Relaxed structures: Sr16GaHg15

A second Ga atom was put on Hg sites at different distances from the first, in Ga-doped SrHg. All runs used one cell of 32 atoms, in which the atoms and the lattice relaxed.

Sr16GaHg15 (Fm-3m), relaxed in r2SCAN:
{"group": "Fm-3m", "cell": {"a": 15.846}, "sites": [["Ga", "4a", 0, 0, 0], ["Hg", "4b", 0, 0, 0.5], ["Hg", "8c", 0.25, 0.25, 0.25], ["Hg", "24d", 0, 0.25, 0.25], ["Hg", "24e", 0, 0, 0.2497], ["Sr", "32f", 0.1239, 0.1239, 0.1239], ["Sr", "32f", 0.1254, 0.1254, 0.3746]]}

Sr16GaHg15 (Fm-3m), relaxed in PBE:
{"group": "Fm-3m", "cell": {"a": 16.033}, "sites": [["Ga", "4a", 0, 0, 0], ["Hg", "4b", 0, 0, 0.5], ["Hg", "8c", 0.25, 0.25, 0.25], ["Hg", "24d", 0, 0.25, 0.25], ["Hg", "24e", 0, 0, 0.2492], ["Sr", "32f", 0.1238, 0.1238, 0.1238], ["Sr", "32f", 0.1255, 0.1255, 0.3745]]}

Sr8GaHg7 (I4/mmm), close pair, relaxed in r2SCAN:
{"group": "I4/mmm", "cell": {"a": 11.181, "c": 15.865}, "sites": [["Ga", "4e", 0, 0, 0.3738], ["Hg", "4e", 0, 0, 0.1266], ["Hg", "8g", 0, 0.5, 0.1245], ["Hg", "16m", 0.2496, 0.2496, 0.375], ["Sr", "8i", 0, 0.251, 0], ["Sr", "8j", 0, 0.2452, 0.5], ["Sr", "16n", 0, 0.2488, 0.2515]]}

Sr8GaHg7 (I4/mmm), close pair, relaxed in PBE:
{"group": "I4/mmm", "cell": {"a": 11.317, "c": 16.015}, "sites": [["Ga", "4e", 0, 0, 0.3758], ["Hg", "4e", 0, 0, 0.1259], ["Hg", "8g", 0, 0.5, 0.1249], ["Hg", "16m", 0.2492, 0.2492, 0.3751], ["Sr", "8i", 0, 0.2512, 0], ["Sr", "8j", 0, 0.2453, 0.5], ["Sr", "16n", 0, 0.2484, 0.2516]]}

Sr8GaHg7 (Cmmm), middle pair, relaxed in r2SCAN:
{"group": "Cmmm", "cell": {"a": 11.216, "b": 15.799, "c": 5.597}, "sites": [["Ga", "2a", 0, 0, 0], ["Hg", "2b", 0, 0.5, 0], ["Hg", "4f", 0.25, 0.25, 0.5], ["Hg", "4h", 0.2495, 0, 0.5], ["Hg", "4i", 0, 0.2496, 0], ["Sr", "4j", 0, 0.1227, 0.5], ["Sr", "4j", 0, 0.3743, 0.5], ["Sr", "8p", 0.2469, 0.1242, 0]]}

Sr8GaHg7 (Cmmm), middle pair, relaxed in PBE:
{"group": "Cmmm", "cell": {"a": 11.34, "b": 15.985, "c": 5.659}, "sites": [["Ga", "2a", 0, 0, 0], ["Hg", "2b", 0, 0.5, 0], ["Hg", "4f", 0.25, 0.25, 0.5], ["Hg", "4h", 0.2485, 0, 0.5], ["Hg", "4i", 0, 0.249, 0], ["Sr", "4j", 0, 0.1226, 0.5], ["Sr", "4j", 0, 0.3742, 0.5], ["Sr", "8p", 0.2468, 0.1241, 0]]}

Sr8GaHg7 (Fd-3m), far pair, relaxed in r2SCAN:
{"group": "Fd-3m", "origin": 2, "cell": {"a": 15.832}, "sites": [["Ga", "8b", 0.125, 0.125, 0.625], ["Hg", "8a", 0.125, 0.125, 0.125], ["Hg", "48f", 0.1247, 0.375, 0.875], ["Sr", "16c", 0, 0, 0], ["Sr", "16d", 0, 0, 0.5], ["Sr", "32e", 0.0016, 0.0016, 0.7484]]}

Sr8GaHg7 (Fd-3m), far pair, relaxed in PBE:
{"group": "Fd-3m", "origin": 2, "cell": {"a": 16.011}, "sites": [["Ga", "8b", 0.125, 0.125, 0.625], ["Hg", "8a", 0.125, 0.125, 0.125], ["Hg", "48f", 0.1241, 0.375, 0.875], ["Sr", "16c", 0, 0, 0], ["Sr", "16d", 0, 0, 0.5], ["Sr", "32e", 0.0016, 0.0016, 0.7484]]}
